Orthorhombic Ta2NbCo3Ge3 from first principles

The starting structure is that of TaMnSi (Ima2), with Mn replaced by Co, the Ta on one of its sites replaced by Nb, and Si replaced by Ge.

Method
VASP relaxed the atoms and the lattice in PBE, with PBE PAW potentials (Co, Ge_d, Nb_pv, Ta_pv), a 520 eV cutoff, Gaussian smearing of 0.1 eV and 5×5×5 k-points along the computed cell's own vectors. The spins are collinear and spin–orbit coupling is left out, so no moment has an orbital part. An atom's moment is the part within a sphere round it, so the atoms' moments needn't add up to the cell's. In a test, a search of spin orders like the one below ended with antiparallel spins for three in four known antiferromagnets, and with parallel ones for seven in eight ferromagnets.

Computing times, on virtual CPUs of a shared Intel Xeon server
Method | k-points | Work | Runs | Total CPU time
PBE (VASP) | 5×5×5 | 1 cell of 18 atoms, relaxed | 7 | 6.3 h
A total includes any relaxation, mostly from another method's geometry, and further runs for band edges, spin states, other properties or references, whose cells and meshes can differ.

The PBE formation energy is against the pure elements, each relaxed by the same method, and has no fitted corrections. In a test on known compounds, such values lay typically 0.05 eV per atom from measured enthalpies, and over 0.18 in one case of ten. It doesn't show whether the crystal is stable against other compounds.

Structure
The crystal is orthorhombic, Ima2 (No. 46), with a = 7.520 Å, b = 10.886 Å, c = 6.277 Å. These and the sites are of the conventional cell, and the computed one has 18 atoms.

Element | Site | Position | Spin moment in PBE (μB)
Co | 8c | 0.0084, 0.1216, 0.3800 | 0.50
Co | 4a | 0, 0, 0.7501 | 0.48
Ge | 8c | 0.0004, 0.1672, 0.0029 | −0.01
Ge | 4b | 1/4, 0.5082, 0.0041 | 0.00
Nb | 4b | 1/4, 0.7138, 0.2169 | 0.16
Ta | 4b | 1/4, 0.2936, 0.2092 | 0.02
Ta | 4b | 1/4, 0.0016, 0.0829 | 0.04

Results
Property | Method and value
Net spin moment of the 18-atom cell | PBE gives 3.34 μB
Formation energy | PBE gives −0.354 eV/atom
Volume | PBE gives 14.27 Å³ per atom

In PBE the state given has parallel spins, and no gap or one of under 0.1 eV. Its spins started with sizes of 2.5 μB on Co. The crystal was first relaxed from a start with parallel spins, and two other patterns of signs were then tried at that geometry. The first state is the one given. The nearest other had antiparallel spins that cancel, and lay 3 meV per atom of Co above it. So small a difference leaves the true order open. The relaxation kept the symmetry of the atoms and their starting spins. Any distortions of under 0.02 Å were then averaged out.